Relaxed structures: Co2Al5

In Co2Al5, one Al atom in 20 (next to 10 Al and 3 Co) was replaced by Si, Ni or Zn. All runs used one cell of 28 atoms, in which the atoms and the lattice relaxed.

Si substituting for Al (next to 10 Al and 3 Co) in Co2Al5 (P63/mmc), 1 in 20, relaxed in r2SCAN (VASP):
{"group": "Amm2", "cell": {"a": 7.509, "b": 7.545, "c": 13.227}, "sites": [["Al", "2a", 0, 0, 0.4689], ["Al", "4c", 0.1895, 0, 0.8069], ["Al", "4c", 0.2513, 0, 0.001], ["Al", "4c", 0.3112, 0, 0.1943], ["Al", "4d", 0, 0.2024, 0.2655], ["Al", "4e", 0.5, 0.2029, 0.7358], ["Al", "8f", 0.1906, 0.2059, 0.5976], ["Al", "8f", 0.3083, 0.2087, 0.403], ["Co", "2a", 0, 0, 0.1266], ["Co", "2a", 0, 0, 0.6683], ["Co", "2b", 0.5, 0, 0.3347], ["Co", "2b", 0.5, 0, 0.8748], ["Co", "4d", 0, 0.19, 0.9367], ["Co", "4e", 0.5, 0.2038, 0.0623], ["Si", "2b", 0.5, 0, 0.5191]]}

Si substituting for Al (next to 10 Al and 3 Co) in Co2Al5 (P63/mmc), 1 in 20, relaxed in PBEsol (VASP):
{"group": "Amm2", "cell": {"a": 7.517, "b": 7.549, "c": 13.23}, "sites": [["Al", "2a", 0, 0, 0.4679], ["Al", "4c", 0.19, 0, 0.8067], ["Al", "4c", 0.2516, 0, 0.0011], ["Al", "4c", 0.3105, 0, 0.1948], ["Al", "4d", 0, 0.2014, 0.2658], ["Al", "4e", 0.5, 0.2011, 0.7352], ["Al", "8f", 0.1915, 0.2048, 0.5977], ["Al", "8f", 0.3078, 0.208, 0.4027], ["Co", "2a", 0, 0, 0.1266], ["Co", "2a", 0, 0, 0.6685], ["Co", "2b", 0.5, 0, 0.3346], ["Co", "2b", 0.5, 0, 0.8748], ["Co", "4d", 0, 0.19, 0.9367], ["Co", "4e", 0.5, 0.204, 0.0623], ["Si", "2b", 0.5, 0, 0.5205]]}

Ni substituting for Al (next to 10 Al and 3 Co) in Co2Al5 (P63/mmc), 1 in 20, relaxed in r2SCAN (VASP):
{"group": "Amm2", "cell": {"a": 7.493, "b": 7.529, "c": 13.156}, "sites": [["Al", "2a", 0, 0, 0.4667], ["Al", "4c", 0.1905, 0, 0.8079], ["Al", "4c", 0.2453, 0, 0.0003], ["Al", "4c", 0.3093, 0, 0.1921], ["Al", "4d", 0, 0.2022, 0.265], ["Al", "4e", 0.5, 0.1959, 0.7312], ["Al", "8f", 0.2004, 0.1981, 0.5971], ["Al", "8f", 0.318, 0.2025, 0.4072], ["Co", "2a", 0, 0, 0.1263], ["Co", "2a", 0, 0, 0.6687], ["Co", "2b", 0.5, 0, 0.3265], ["Co", "2b", 0.5, 0, 0.8756], ["Co", "4d", 0, 0.1915, 0.9369], ["Co", "4e", 0.5, 0.1763, 0.0617], ["Ni", "2b", 0.5, 0, 0.5285]]}

Ni substituting for Al (next to 10 Al and 3 Co) in Co2Al5 (P63/mmc), 1 in 20, relaxed in PBEsol (VASP):
{"group": "Amm2", "cell": {"a": 7.498, "b": 7.533, "c": 13.166}, "sites": [["Al", "2b", 0.5, 0, 0.4656], ["Al", "4c", 0.1918, 0, 0.1925], ["Al", "4c", 0.2549, 0, 0.0004], ["Al", "4c", 0.3092, 0, 0.8078], ["Al", "4d", 0, 0.1943, 0.7303], ["Al", "4e", 0.5, 0.2014, 0.2652], ["Al", "8f", 0.1819, 0.2017, 0.4073], ["Al", "8f", 0.2982, 0.1966, 0.5972], ["Co", "2a", 0, 0, 0.3261], ["Co", "2a", 0, 0, 0.8754], ["Co", "2b", 0.5, 0, 0.1262], ["Co", "2b", 0.5, 0, 0.6688], ["Co", "4d", 0, 0.1753, 0.0622], ["Co", "4e", 0.5, 0.1914, 0.9368], ["Ni", "2a", 0, 0, 0.5295]]}

Zn substituting for Al (next to 10 Al and 3 Co) in Co2Al5 (P63/mmc), 1 in 20, relaxed in r2SCAN (VASP):
{"group": "Amm2", "cell": {"a": 7.518, "b": 7.608, "c": 13.13}, "sites": [["Al", "2b", 0.5, 0, 0.4681], ["Al", "4c", 0.1891, 0, 0.1935], ["Al", "4c", 0.2513, 0, 0.9996], ["Al", "4c", 0.3103, 0, 0.8056], ["Al", "4d", 0, 0.2004, 0.7321], ["Al", "4e", 0.5, 0.2015, 0.2662], ["Al", "8f", 0.1863, 0.208, 0.4039], ["Al", "8f", 0.3093, 0.2089, 0.5974], ["Co", "2a", 0, 0, 0.3313], ["Co", "2a", 0, 0, 0.8727], ["Co", "2b", 0.5, 0, 0.1268], ["Co", "2b", 0.5, 0, 0.6661], ["Co", "4d", 0, 0.1824, 0.0628], ["Co", "4e", 0.5, 0.1906, 0.9369], ["Zn", "2a", 0, 0, 0.5361]]}

Zn substituting for Al (next to 10 Al and 3 Co) in Co2Al5 (P63/mmc), 1 in 20, relaxed in PBEsol (VASP):
{"group": "Amm2", "cell": {"a": 7.523, "b": 7.606, "c": 13.143}, "sites": [["Al", "2b", 0.5, 0, 0.4671], ["Al", "4c", 0.1898, 0, 0.1938], ["Al", "4c", 0.2514, 0, 0.9997], ["Al", "4c", 0.3098, 0, 0.8054], ["Al", "4d", 0, 0.1992, 0.7318], ["Al", "4e", 0.5, 0.2006, 0.2664], ["Al", "8f", 0.1867, 0.207, 0.4039], ["Al", "8f", 0.3083, 0.2075, 0.5975], ["Co", "2a", 0, 0, 0.3311], ["Co", "2a", 0, 0, 0.8728], ["Co", "2b", 0.5, 0, 0.1266], ["Co", "2b", 0.5, 0, 0.6663], ["Co", "4d", 0, 0.1826, 0.0628], ["Co", "4e", 0.5, 0.1906, 0.9369], ["Zn", "2a", 0, 0, 0.5367]]}
